Computed properties of Cd2Hg2Zn3Te7 (R3m)

The starting structure is that of CdTe (F-43m), with 3/7 of the Cd replaced by Zn and 2/7 of the Cd replaced by Hg in one ordered arrangement.

Our DFT code relaxed the cell in HSE06, with our DFT code's soft PAW datasets, plane waves to 420 eV, Gaussian smearing of 0.02 eV, and energies, forces and stresses corrected to twice the k-points along each axis by r2SCAN's change. A copy was also relaxed with r2SCAN (our DFT code).

Computing times, on virtual CPUs of a shared AMD EPYC server
Method | k-points | One run
HSE06 (our DFT code) | 4×4×4 | 99 s on 8 CPUs
r2SCAN (our DFT code) | 7×7×7 | 3.9 min on 2 CPUs
r2SCAN+SOC (our DFT code) | 7×7×7 | 6.6 min on 12 CPUs
One run is the wall time to compute the 14-atom cell from scratch, at fixed geometry with those k-points, plus any analysis of its bands, orbitals and charges, which differs between methods. Semilocal runs correct the energies, forces and stresses of HSE06 (our DFT code) for a coarse k-mesh, and a single run's time leaves them out.

Spin-orbit coupling is left out of the properties listed below, though the crystal holds Hg and Te. The HSE06 k-mesh is coarse, which can put its gap about 0.05 eV off.

The crystal is trigonal (R3m). Its primitive cell in fractional coordinates:
a, b, c = 4.513, 4.513, 26 Å; α, β, γ = 94.98°, 90°, 120°
Zn 0.9999 0.9997 0.9996
Zn 0.1442 0.2885 0.4327
Zn 0.8556 0.7112 0.5667
Cd 0.4306 0.8612 0.2918
Cd 0.2863 0.5726 0.859
Te 0.0341 0.0683 0.1024
Te 0.7505 0.501 0.2515
Te 0.4671 0.9343 0.4014
Te 0.1786 0.3572 0.5358
Te 0.8899 0.7797 0.6696
Te 0.6062 0.2124 0.8187
Te 0.3229 0.6458 0.9687
Hg 0.7142 0.4283 0.1425
Hg 0.5699 0.1398 0.7097

Method | Band gap (eV) | Formation energy (eV/atom) | Volume per atom (Å³)
HSE06 | 0.98 | −0.499 | 32.59
r2SCAN | 0.57 | −0.438 | 32.39

In HSE06 the gap is direct. GAM typically makes a semiconductor's gap 0.7 eV too narrow. GAM in the program VASP disagrees on the band gap, giving 0.00 eV. Local-orbital LDA in the program SIESTA disagrees on the band gap, giving 0.13 eV. The hybrid DD-PBE0+SOC in our DFT code has no result, as it needs a permittivity, and no sound one was reached.

At 0 K, HSE06 finds no imaginary vibration at the zone centre.